Tetragonal Li2PbGeTe4 from first principles

Li2PbGeTe4 was modelled from Li2PbGeSe4 (Cm) by replacing Se by Te.

How was it computed?
We optimised the atoms and lattice with plane-wave r2SCAN in our DFT code, keeping the symmetry. We then ran the hybrid HSE06 (our DFT code) on the result. For comparison we relaxed it with PBEsol (our DFT code) and the machine-learned potential PET-OMat-S.

Computing times, on virtual CPUs of a shared AMD EPYC server
Method | k-points | One run
r2SCAN (our DFT code) | 5×5×5 | 51 s on 1 CPU
PBEsol (our DFT code) | 5×5×5 | 31 s on 1 CPU
mBJ (VASP) | 5×5×5 | not given
SOGGA11-X (VASP) | 3×3×3 | not given
HSE06 (our DFT code) | 3×3×3 | 70 s on 1 CPU
PET-OMat-S | n/a | under 1 s on 1 CPU
One run is the wall time to compute the 8-atom cell from scratch, at fixed geometry with those k-points, plus any analysis of its bands, orbitals and charges, which differs between methods.

A machine-learned potential finds that this structure, once disturbed, distorts and gains at least 8 meV per atom. Spin-orbit coupling is left out of the properties listed below, though the crystal holds Pb and Te.

Where are the atoms?
Tetragonal, I-42m (No. 121), with a = 7.428 Å, c = 8.722 Å
Li 4d (0, 1/2, 1/4)
Ge 2b (0, 0, 1/2)
Te 8i (0.204, 0.204, 0.334)
Pb 2a (0, 0, 0)

Li has 4 Te at 2.77 Å; Ge has 4 Te at 2.59 Å.

What does the calculation predict?
Property | r2SCAN | HSE06 | PBEsol | PET-OMat-S
Band gap (eV) | 0.70 | 1.11 | 0.22 | n/a
Formation energy (eV/atom) | −0.564 | n/a | −0.444 | −0.479
Volume per atom (Å³) | 30.08 | n/a | 28.54 | 30.53
Harmonic-mean electron mass (m_e) | 0.936 | n/a | n/a | n/a
Harmonic-mean hole mass (m_e) | 0.44 | n/a | n/a | n/a
Highest TO phonon at Γ (cm⁻¹) | 335 | n/a | 346 | 337

In r2SCAN the valence edge is mainly Te p; the conduction edge is mainly Te p and Ge s. SOGGA11-X typically makes a semiconductor's gap 1.6 eV too wide. The hybrid SOGGA11-X in the program VASP disagrees on the band gap, giving 2.70 eV.

What is known of its stability?
At 0 K, r2SCAN finds it unstable, with imaginary vibration at the zone centre (down to 48i cm⁻¹).